Relaxed structures: RuCoNi2Si8

In RuCoNi2Si8, one Ni atom in 4 was replaced by Al or Au. All runs used one cell of 24 atoms, in which the atoms and the lattice relaxed.

Al substituting for Ni in RuCoNi2Si8 (P4/mmm), 1 in 4, relaxed in PBE (VASP):
{"group": "Fmm2", "cell": {"a": 10.968, "b": 10.977, "c": 11.274}, "sites": [["Al", "4a", 0, 0, 0.255], ["Co", "8d", 0.2203, 0, 0.0073], ["Ni", "4a", 0, 0, 0.7427], ["Ni", "8c", 0, 0.2222, 0.4935], ["Ru", "8b", 0.25, 0.25, 0.2519], ["Si", "16e", 0.1142, 0.1271, 0.8764], ["Si", "16e", 0.1161, 0.1436, 0.1136], ["Si", "16e", 0.1344, 0.1148, 0.6219], ["Si", "16e", 0.1479, 0.1158, 0.3898]]}

Au substituting for Ni in RuCoNi2Si8 (P4/mmm), 1 in 4, relaxed in PBE (VASP):
{"group": "Fmmm", "cell": {"a": 10.933, "b": 10.969, "c": 11.365}, "sites": [["Au", "4b", 0, 0, 0.5], ["Co", "8d", 0.25, 0, 0.25], ["Ni", "4a", 0, 0, 0], ["Ni", "8c", 0, 0.25, 0.25], ["Ru", "8e", 0.25, 0.25, 0], ["Si", "32p", 0.1235, 0.1211, 0.1272], ["Si", "32p", 0.1313, 0.1289, 0.3619]]}
